Relaxed structures: C2MgN2Se2

Hydrostatic pressure was applied to C2MgN2Se2. The atoms and the lattice relaxed at each pressure.

C2MgN2Se2 (P21/c), unstable to distortion according to a learned potential, relaxed in HSE06+D3 (VASP):
{"group": "P2_1/c", "cell": {"a": 5.567, "b": 4.014, "c": 12.906, "beta": 92.29}, "sites": [["C", "4e", 0.4986, 0.2313, 0.8937], ["Mg", "2a", 0, 0, 0], ["N", "4e", 0.3118, 0.6369, 0.5787], ["Se", "4e", 0.201, 0.1453, 0.3522]]}

C2MgN2Se2 (P21/c), at 1.5 GPa, relaxed in HSE06+D3 (VASP):
{"group": "P2_1/c", "cell": {"a": 5.447, "b": 3.783, "c": 12.395, "beta": 91.96}, "sites": [["C", "4e", 0.4902, 0.2416, 0.39], ["Mg", "2a", 0, 0, 0], ["N", "4e", 0.32, 0.6428, 0.5824], ["Se", "4e", 0.1892, 0.0969, 0.3479]]}

C2MgN2Se2 (P21/c), at 1.5 GPa, relaxed in rVV10 (our DFT code):
{"group": "P2_1/c", "cell": {"a": 5.464, "b": 3.781, "c": 12.295, "beta": 91.57}, "sites": [["C", "4e", 0.4912, 0.2336, 0.3887], ["Mg", "2a", 0, 0, 0], ["N", "4e", 0.32, 0.647, 0.5819], ["Se", "4e", 0.1894, 0.0859, 0.3433]]}

C2MgN2Se2 (P21/c), at 1.5 GPa, relaxed in r2SCAN+D3(BJ) (our DFT code):
{"group": "P2_1/c", "cell": {"a": 5.389, "b": 3.733, "c": 12.329, "beta": 90.67}, "sites": [["C", "4e", 0.4922, 0.2292, 0.3897], ["Mg", "2a", 0, 0, 0], ["N", "4e", 0.3199, 0.6461, 0.5819], ["Se", "4e", 0.1927, 0.0777, 0.3462]]}

C2MgN2Se2 (P21/c), at 3 GPa, relaxed in HSE06+D3 (VASP):
{"group": "P2_1/c", "cell": {"a": 5.376, "b": 3.68, "c": 12.122, "beta": 91.39}, "sites": [["C", "4e", 0.4873, 0.2264, 0.3884], ["Mg", "2a", 0, 0, 0], ["N", "4e", 0.323, 0.6485, 0.5836], ["Se", "4e", 0.1848, 0.0733, 0.3452]]}

C2MgN2Se2 (P21/c), at 3 GPa, relaxed in rVV10 (our DFT code):
{"group": "P2_1/c", "cell": {"a": 5.392, "b": 3.692, "c": 12.102, "beta": 90.88}, "sites": [["C", "4e", 0.4893, 0.22, 0.3877], ["Mg", "2a", 0, 0, 0], ["N", "4e", 0.3222, 0.6515, 0.5825], ["Se", "4e", 0.1864, 0.065, 0.3413]]}

C2MgN2Se2 (P21/c), at 3 GPa, relaxed in r2SCAN+D3(BJ) (our DFT code):
{"group": "P2_1/c", "cell": {"a": 5.324, "b": 3.65, "c": 12.106, "beta": 90.15}, "sites": [["C", "4e", 0.4898, 0.2162, 0.3884], ["Mg", "2a", 0, 0, 0], ["N", "4e", 0.3223, 0.6515, 0.5826], ["Se", "4e", 0.1891, 0.059, 0.3437]]}

C2MgN2Se2 (P21/c), at 4.5 GPa, relaxed in HSE06+D3 (VASP):
{"group": "P2_1/c", "cell": {"a": 5.324, "b": 3.609, "c": 11.926, "beta": 90.98}, "sites": [["C", "4e", 0.4851, 0.2156, 0.3875], ["Mg", "2a", 0, 0, 0], ["N", "4e", 0.325, 0.6533, 0.5841], ["Se", "4e", 0.1817, 0.0576, 0.343]]}

C2MgN2Se2 (P21/c), at 4.5 GPa, relaxed in rVV10 (our DFT code):
{"group": "P2_1/c", "cell": {"a": 5.337, "b": 3.628, "c": 11.959, "beta": 90.33}, "sites": [["C", "4e", 0.4881, 0.2103, 0.387], ["Mg", "2a", 0, 0, 0], ["N", "4e", 0.3235, 0.6551, 0.5828], ["Se", "4e", 0.1844, 0.0506, 0.3397]]}

C2MgN2Se2 (P21/c), at 4.5 GPa, relaxed in r2SCAN+D3(BJ) (our DFT code):
{"group": "P2_1/c", "cell": {"a": 5.275, "b": 3.591, "c": 11.944, "beta": 90.25}, "sites": [["C", "4e", 0.4883, 0.7072, 0.1124], ["Mg", "2a", 0, 0, 0], ["N", "4e", 0.3238, 0.1555, 0.9171], ["Se", "4e", 0.1866, 0.5465, 0.1582]]}
